Crystal record: Ca3Ni2Ga3 (C2/m)

The starting structure is a calculated one from the Alexandria database (agm002260746).

Method
Structure relaxed by r2SCAN in a DFT program. Also run on that structure: the hybrid HSE06. Relaxed separately: PBEsol and the machine-learned potential MACE-MPA-0.

Computing times, on virtual CPUs of a shared AMD EPYC server
Method | k-points | One run
r2SCAN | 9×8×9 | 78 s on 2 CPUs
PBEsol | 9×8×9 | 1.7 min on 1 CPU
r2SCAN+rVV10 | 9×8×9 | 54 s on 2 CPUs
HSE06 | 9×8×9 | 58 s on 16 CPUs
HSEsol | 9×8×9 | 57 s on 16 CPUs
MACE-MPA-0 | n/a | under 1 s on 1 CPU
One run is the wall time to compute the 8-atom cell from scratch, at fixed geometry with those k-points, plus any analysis of its bands, orbitals and charges, which differs between methods.

The properties listed below are for a state with no moment on Ni. HSE06 tends to make a metal's bands too wide and its moments too large, so a GGA is often nearer to measurement. The density of states is a broadened average over interpolated bands, and can be 20% or more from the value at the Fermi level itself.

Properties
Property | Method and value
Formation energy (eV/atom) | r2SCAN gives −0.436, PBEsol gives −0.423, MACE-MPA-0 gives −0.421
Volume per atom (Å³) | r2SCAN gives 20.96, PBEsol gives 20.37, MACE-MPA-0 gives 21.91
Bulk modulus (GPa) | PBEsol gives 51, MACE-MPA-0 gives 42
Density of states at E_F (states/eV per atom) | r2SCAN gives 0.48, HSE06 gives 0.40, PBEsol gives 0.50
Highest phonon at Γ (cm⁻¹) | PBEsol gives 291, MACE-MPA-0 gives 254

It has no band gap in r2SCAN, and the states at the Fermi level are mainly Ga p and Ni d. It has none in HSE06 or HSEsol either.

Stability
At 0 K, PBEsol finds no imaginary vibration at the zone centre.

Structure
The crystal is monoclinic (C2/m). Its primitive cell in POSCAR format:
Ca3Ni2Ga3
1.0
0 4.0994 0
-0.8185 0 5.0545
8.087 -2.0497 0.0254
Ca Ni Ga
3 2 3
Direct
0 0 0
0.1555 0.5669 0.311
0.8445 0.4331 0.689
0.2189 0.0796 0.4378
0.7811 0.9204 0.5622
0.5 0.5 0
0.3529 0.9298 0.7057
0.6471 0.0702 0.2943